Relaxed structures: Li

One point defect at a time was put into pure Li: Li interstitial; C interstitial; B interstitial. The perfect cell has 36 atoms. Its lattice was held, and the atoms relaxed.

A neutral Li interstitial in Li (Fm-3m), 36-atom cell, relaxed in PBEsol:
{"group": "C2/m", "cell": {"a": 15.581, "b": 12.965, "c": 8.643, "beta": 123.69}, "sites": [["Li", "2b", 0, 0.5, 0], ["Li", "4g", 0, 0.1498, 0], ["Li", "4h", 0, 0.174, 0.5], ["Li", "4i", 0.0023, 0, 0.7525], ["Li", "4i", 0.0092, 0.5, 0.6494], ["Li", "4i", 0.1496, 0, 0.6448], ["Li", "4i", 0.1742, 0, 0.174], ["Li", "4i", 0.1793, 0.5, 0.405], ["Li", "4i", 0.1879, 0.5, 0.9716], ["Li", "8j", 0.0003, 0.3165, 0.2216], ["Li", "8j", 0.1547, 0.3451, 0.6539], ["Li", "8j", 0.1665, 0.1676, 0.9163], ["Li", "8j", 0.1667, 0.1658, 0.4162], ["Li", "8j", 0.1733, 0.3267, 0.1739]]}

A neutral C interstitial in Li (Fm-3m), 36-atom cell, relaxed in PBEsol:
{"group": "I4/mmm", "cell": {"a": 12.965, "c": 8.643}, "sites": [["C", "2b", 0, 0, 0.5], ["Li", "4c", 0, 0.5, 0], ["Li", "4e", 0, 0, 0.2652], ["Li", "8i", 0, 0.165, 0], ["Li", "8j", 0, 0.1569, 0.5], ["Li", "16l", 0.1602, 0.3286, 0], ["Li", "16m", 0.165, 0.165, 0.2611], ["Li", "16n", 0, 0.335, 0.2588]]}

A neutral B interstitial in Li (Fm-3m), 36-atom cell, relaxed in PBEsol:
37
Lattice="0 8.643 0 6.4823 4.3215 6.4823 6.4823 4.3215 -6.4823" pbc="T T T"
Li 6.461 4.382 -6.382
Li 6.498 6.565 -4.366
Li 8.638 8.39 -4.271
Li 6.488 10.639 -4.346
Li 4.365 4.357 -4.216
B 8.631 5.977 -3.907
Li 6.977 13.267 -2.497
Li 10.295 13.271 -2.486
Li 8.645 10.694 -2.182
Li 4.427 10.806 -2.187
Li 4.32 6.495 -2.087
Li 6.471 8.571 -2.121
Li 10.803 8.568 -2.109
Li 2.135 8.698 -2.036
Li 8.637 6.758 -1.878
Li 4.496 4.269 -0.143
Li 2.149 6.215 -0.076
Li 12.76 12.917 -0.12
Li 6.584 10.823 -0.029
Li 10.677 10.817 -0.007
Li 8.633 12.977 0.049
Li 6.471 6.505 0.115
Li 4.325 8.703 0.072
Li 10.787 15.155 0.139
Li 2.148 2.121 0.23
Li 8.627 8.701 0.215
Li 2.164 8.267 1.851
Li 4.304 6.309 2.123
Li 4.282 10.882 2.108
Li 8.618 6.458 2.197
Li 6.536 12.906 2.213
Li 10.715 12.91 2.222
Li 6.4 8.676 2.254
Li 8.621 10.785 2.312
Li 6.334 6.492 4.309
Li 8.62 8.479 4.328
Li 6.45 10.81 4.404
